Relaxed structures: GaAs

Hydrostatic pressure was applied to GaAs. The atoms and the lattice relaxed at each pressure.

GaAs (F-43m), at 4 GPa, relaxed in r2SCAN (VASP):
{"group": "F-43m", "cell": {"a": 5.576}, "sites": [["As", "4c", 0.25, 0.25, 0.25], ["Ga", "4a", 0, 0, 0]]}

GaAs (F-43m), at 6 GPa, relaxed in PBE (ABINIT):
{"group": "F-43m", "cell": {"a": 5.593}, "sites": [["As", "4c", 0.25, 0.25, 0.25], ["Ga", "4a", 0, 0, 0]]}

GaAs (F-43m), at 6 GPa, relaxed in r2SCAN (VASP):
{"group": "F-43m", "cell": {"a": 5.536}, "sites": [["As", "4c", 0.25, 0.25, 0.25], ["Ga", "4a", 0, 0, 0]]}

GaAs (F-43m), at 8 GPa, relaxed in PBE (ABINIT):
{"group": "F-43m", "cell": {"a": 5.553}, "sites": [["As", "4c", 0.25, 0.25, 0.25], ["Ga", "4a", 0, 0, 0]]}

GaAs (F-43m), at 8 GPa, relaxed in r2SCAN (VASP):
{"group": "F-43m", "cell": {"a": 5.5}, "sites": [["As", "4c", 0.25, 0.25, 0.25], ["Ga", "4a", 0, 0, 0]]}
